Relaxed structures: Zr4AlN3

One point defect at a time was put into Zr4AlN3: N vacancy (site 1 of 2); Al-on-N antisite (site 2 of 2). The perfect cell has 48 atoms. Its lattice was held, and the atoms relaxed.

Zr4AlN3 (P63/mmc), relaxed in r2SCAN:
{"group": "P6_3/mmc", "cell": {"a": 3.239, "c": 25.037}, "sites": [["Al", "2d", "1/3", "2/3", 0.75], ["N", "2a", 0, 0, 0], ["N", "4f", "1/3", "2/3", 0.1053], ["Zr", "4e", 0, 0, 0.1571], ["Zr", "4f", "1/3", "2/3", 0.5546]]}

Zr4AlN3 (P63/mmc), relaxed in r2SCAN+SOC:
{"group": "P6_3/mmc", "cell": {"a": 3.239, "c": 25.035}, "sites": [["Al", "2d", "1/3", "2/3", 0.75], ["N", "2a", 0, 0, 0], ["N", "4f", "1/3", "2/3", 0.1053], ["Zr", "4e", 0, 0, 0.1571], ["Zr", "4f", "1/3", "2/3", 0.5546]]}

A neutral N vacancy (site 1 of 2) in Zr4AlN3 (P63/mmc), 48-atom cell, relaxed in r2SCAN:
{"group": "P-31m", "cell": {"a": 5.61, "c": 25.037}, "sites": [["Al", "6k", 0, 0.3276, 0.7499], ["N", "1b", 0, 0, 0.5], ["N", "2c", "1/3", "2/3", 0], ["N", "2d", "1/3", "2/3", 0.5], ["N", "6k", 0, 0.3337, 0.3947], ["N", "6k", 0, 0.3353, 0.1062], ["Zr", "2e", 0, 0, 0.1563], ["Zr", "2e", 0, 0, 0.3434], ["Zr", "4h", "1/3", "2/3", 0.1582], ["Zr", "4h", "1/3", "2/3", 0.3427], ["Zr", "6k", 0, 0.3337, 0.5546], ["Zr", "6k", 0, 0.3445, 0.9455]]}

A neutral N vacancy (site 1 of 2) in Zr4AlN3 (P63/mmc), 48-atom cell, relaxed in PBEsol:
{"group": "P-31m", "cell": {"a": 5.569, "c": 24.865}, "sites": [["Al", "6k", 0, 0.3285, 0.7498], ["N", "1b", 0, 0, 0.5], ["N", "2c", "1/3", "2/3", 0], ["N", "2d", "1/3", "2/3", 0.5], ["N", "6k", 0, 0.3337, 0.3942], ["N", "6k", 0, 0.3349, 0.1065], ["Zr", "2e", 0, 0, 0.1558], ["Zr", "2e", 0, 0, 0.3439], ["Zr", "4h", "1/3", "2/3", 0.1578], ["Zr", "4h", "1/3", "2/3", 0.3433], ["Zr", "6k", 0, 0.3336, 0.5543], ["Zr", "6k", 0, 0.3454, 0.9454]]}

A neutral N vacancy (site 1 of 2) in Zr4AlN3 (P63/mmc), 48-atom cell, relaxed in r2SCAN+SOC:
{"group": "P-31m", "cell": {"a": 5.61, "c": 25.035}, "sites": [["Al", "6k", 0, 0.327, 0.7499], ["N", "1b", 0, 0, 0.5], ["N", "2c", "1/3", "2/3", 0], ["N", "2d", "1/3", "2/3", 0.5], ["N", "6k", 0, 0.3338, 0.3947], ["N", "6k", 0, 0.3353, 0.1062], ["Zr", "2e", 0, 0, 0.1562], ["Zr", "2e", 0, 0, 0.3434], ["Zr", "4h", "1/3", "2/3", 0.1582], ["Zr", "4h", "1/3", "2/3", 0.3427], ["Zr", "6k", 0, 0.3337, 0.5546], ["Zr", "6k", 0, 0.3445, 0.9455]]}

A neutral Al-on-N antisite (site 2 of 2) in Zr4AlN3 (P63/mmc), 48-atom cell, relaxed in r2SCAN:
{"group": "P31m", "cell": {"a": 5.61, "c": 25.037}, "sites": [["Al", "1a", 0, 0, 0.3822], ["Al", "1a", 0, 0, 0.7516], ["Al", "2b", "1/3", "2/3", 0.7516], ["Al", "3c", 0, 0.3147, 0.2461], ["N", "1a", 0, 0, 0.1035], ["N", "2b", "1/3", "2/3", 0.1034], ["N", "2b", "1/3", "2/3", 0.3956], ["N", "3c", 0, 0.3327, 0.6082], ["N", "3c", 0, 0.3334, 0.8944], ["N", "3c", 0, 0.6659, 0.505], ["N", "3c", 0, 0.6668, 0.9988], ["Zr", "1a", 0, 0, 0.5573], ["Zr", "1a", 0, 0, 0.9448], ["Zr", "2b", "1/3", "2/3", 0.5577], ["Zr", "2b", "1/3", "2/3", 0.9448], ["Zr", "3c", 0, 0.3329, 0.0531], ["Zr", "3c", 0, 0.3429, 0.4494], ["Zr", "3c", 0, 0.6137, 0.3383], ["Zr", "3c", 0, 0.6661, 0.1545], ["Zr", "3c", 0, 0.6667, 0.843], ["Zr", "3c", 0, 0.6671, 0.6606]]}

A neutral Al-on-N antisite (site 2 of 2) in Zr4AlN3 (P63/mmc), 48-atom cell, relaxed in PBEsol:
{"group": "P31m", "cell": {"a": 5.569, "c": 24.865}, "sites": [["Al", "1a", 0, 0, 0.3821], ["Al", "1a", 0, 0, 0.7516], ["Al", "2b", "1/3", "2/3", 0.7516], ["Al", "3c", 0, 0.3153, 0.246], ["N", "1a", 0, 0, 0.1041], ["N", "2b", "1/3", "2/3", 0.1039], ["N", "2b", "1/3", "2/3", 0.3953], ["N", "3c", 0, 0.3327, 0.6089], ["N", "3c", 0, 0.3334, 0.8939], ["N", "3c", 0, 0.6668, 0.9988], ["N", "3c", 0, 0.6672, 0.5047], ["Zr", "1a", 0, 0, 0.557], ["Zr", "1a", 0, 0, 0.9449], ["Zr", "2b", "1/3", "2/3", 0.5577], ["Zr", "2b", "1/3", "2/3", 0.945], ["Zr", "3c", 0, 0.3328, 0.0528], ["Zr", "3c", 0, 0.3463, 0.45], ["Zr", "3c", 0, 0.6115, 0.3385], ["Zr", "3c", 0, 0.666, 0.154], ["Zr", "3c", 0, 0.6667, 0.8435], ["Zr", "3c", 0, 0.6673, 0.6601]]}

A neutral Al-on-N antisite (site 2 of 2) in Zr4AlN3 (P63/mmc), 48-atom cell, relaxed in r2SCAN+SOC:
{"group": "P31m", "cell": {"a": 5.61, "c": 25.035}, "sites": [["Al", "1a", 0, 0, 0.3823], ["Al", "1a", 0, 0, 0.7516], ["Al", "2b", "1/3", "2/3", 0.7516], ["Al", "3c", 0, 0.3146, 0.2462], ["N", "1a", 0, 0, 0.1036], ["N", "2b", "1/3", "2/3", 0.1035], ["N", "2b", "1/3", "2/3", 0.3955], ["N", "3c", 0, 0.3327, 0.6082], ["N", "3c", 0, 0.3334, 0.8945], ["N", "3c", 0, 0.666, 0.5049], ["N", "3c", 0, 0.6667, 0.9988], ["Zr", "1a", 0, 0, 0.5572], ["Zr", "1a", 0, 0, 0.9448], ["Zr", "2b", "1/3", "2/3", 0.5577], ["Zr", "2b", "1/3", "2/3", 0.9448], ["Zr", "3c", 0, 0.3329, 0.0531], ["Zr", "3c", 0, 0.3432, 0.4493], ["Zr", "3c", 0, 0.614, 0.3382], ["Zr", "3c", 0, 0.666, 0.1546], ["Zr", "3c", 0, 0.6667, 0.8431], ["Zr", "3c", 0, 0.6672, 0.6606]]}
